Relaxed structures: BaCu2Se2

In BaCu2Se2, every Cu atom was replaced by Li or Ag. Each began in the structure of BaCu2Se2, and the atoms and the lattice relaxed within its symmetry.

BaCu2Se2 (I4/mmm), relaxed in HSE06 (our DFT code):
{"group": "I4/mmm", "cell": {"a": 4.06, "c": 13.21}, "sites": [["Ba", "2a", 0, 0, 0], ["Cu", "4d", 0, 0.5, 0.25], ["Se", "4e", 0, 0, 0.3634]]}

BaCu2Se2 (I4/mmm), relaxed in WC (GPAW):
{"group": "I4/mmm", "cell": {"a": 4.011, "c": 12.976}, "sites": [["Ba", "2a", 0, 0, 0], ["Cu", "4d", 0, 0.5, 0.25], ["Se", "4e", 0, 0, 0.3637]]}

BaLi2Se2 (I4/mmm), relaxed in HSE06 (our DFT code):
{"group": "I4/mmm", "cell": {"a": 4.122, "c": 13.484}, "sites": [["Ba", "2a", 0, 0, 0], ["Li", "4d", 0, 0.5, 0.25], ["Se", "4e", 0, 0, 0.3625]]}

BaLi2Se2 (I4/mmm), relaxed in r2SCAN (our DFT code):
{"group": "I4/mmm", "cell": {"a": 4.132, "c": 13.527}, "sites": [["Ba", "2a", 0, 0, 0], ["Li", "4d", 0, 0.5, 0.25], ["Se", "4e", 0, 0, 0.3622]]}

BaLi2Se2 (I4/mmm), relaxed in WC (GPAW):
{"group": "I4/mmm", "cell": {"a": 4.105, "c": 13.423}, "sites": [["Ba", "2a", 0, 0, 0], ["Li", "4d", 0, 0.5, 0.25], ["Se", "4e", 0, 0, 0.3645]]}

BaAg2Se2 (I4/mmm), relaxed in HSE06 (our DFT code):
{"group": "I4/mmm", "cell": {"a": 4.218, "c": 14.138}, "sites": [["Ag", "4d", 0, 0.5, 0.25], ["Ba", "2a", 0, 0, 0], ["Se", "4e", 0, 0, 0.3776]]}

BaAg2Se2 (I4/mmm), relaxed in WC (GPAW):
{"group": "I4/mmm", "cell": {"a": 4.162, "c": 13.851}, "sites": [["Ag", "4d", 0, 0.5, 0.25], ["Ba", "2a", 0, 0, 0], ["Se", "4e", 0, 0, 0.3788]]}
